Relaxed structures: In3Ga2Sb2As3

One point defect at a time was put into In3Ga2Sb2As3: In-on-Ga antisite (next to 1 As and 3 Sb); H interstitial. The perfect cell has 30 atoms. Its lattice was held, and the atoms relaxed.

In3Ga2Sb2As3 (Cm), relaxed in PBE (VASP):
{"group": "Cm", "cell": {"a": 7.598, "b": 4.387, "c": 18.12, "beta": 98.04}, "sites": [["As", "2a", 0.1001, 0.5, 0.7986], ["As", "2a", 0.2995, 0.5, 0.4004], ["As", "2a", 0.4008, 0, 0.2011], ["Ga", "2a", 0.0549, 0, 0.1632], ["Ga", "2a", 0.3459, 0.5, 0.5387], ["In", "2a", 0.1488, 0.5, 0.9465], ["In", "2a", 0.2501, 0, 0.7488], ["In", "2a", 0.4498, 0, 0.351], ["Sb", "2a", 0.0041, 0, 0.0125], ["Sb", "2a", 0.1961, 0, 0.5892]]}

A neutral In-on-Ga antisite (next to 1 As and 3 Sb) in In3Ga2Sb2As3 (Cm), 30-atom cell, relaxed in PBE (VASP):
30
Lattice="6.5804 3.7992 0 0 7.5984 0 -2.1935 1.2664 17.9423" pbc="T T T"
In 2.201 6.334 0.942
In 4.389 10.124 0.942
In -0.005 2.536 0.956
As -0.017 2.542 3.598
As 2.204 6.341 3.588
As 4.384 10.117 3.588
In 4.382 5.045 4.468
In 0.016 5.08 4.468
In 2.175 8.876 4.467
Sb 4.388 4.945 7.317
Sb 0.105 5.125 7.317
Sb 2.091 8.924 7.317
Ga 2.195 3.798 8.285
Ga 0.002 7.598 8.285
In 4.388 7.598 8.266
As 2.196 3.796 10.765
As 0.004 7.598 10.765
As 4.388 7.598 10.9
In 0.017 2.523 11.681
In 2.179 6.319 11.68
In 4.391 10.15 11.68
As 0.006 2.53 14.361
As 2.182 6.327 14.362
As 4.385 10.144 14.362
Ga -0.005 5.066 15.028
Ga 4.384 5.07 15.028
Ga 2.193 8.865 15.018
Sb -0.003 5.062 17.724
Sb 4.389 5.07 17.724
Sb 2.199 8.861 17.708

A neutral H interstitial in In3Ga2Sb2As3 (Cm), 30-atom cell, relaxed in PBE (VASP):
31
Lattice="6.5804 3.7992 0 0 7.5984 0 -2.1935 1.2664 17.9423" pbc="T T T"
In 0.098 2.51 0.956
In 2.264 6.291 1.028
In 4.456 10.058 0.956
As 0.048 2.499 3.614
As 4.44 10.107 3.614
As 2.237 6.307 3.673
In 0.037 5.025 4.516
In 4.436 5.037 4.507
In 2.247 8.853 4.516
Sb 0.024 5.039 7.38
Sb 4.404 5.056 7.367
Sb 2.229 8.857 7.38
Ga 0.018 7.588 8.216
Ga 2.221 3.787 8.279
Ga 4.411 7.581 8.279
As 0.001 7.598 10.695
As 2.217 3.789 10.777
As 4.408 7.583 10.777
In 0.024 2.504 11.613
In 2.175 6.343 11.562
In 4.424 10.125 11.613
As 1.822 6.546 14.237
As 0.097 2.511 14.318
As 4.454 10.058 14.318
H 3.174 5.766 14.707
Ga -0.059 5.005 15.106
Ga 2.217 8.946 15.106
Ga -1.732 8.599 15.184
Sb 0.091 5.049 17.772
Sb -2.108 8.815 17.798
Sb 2.254 8.795 17.772
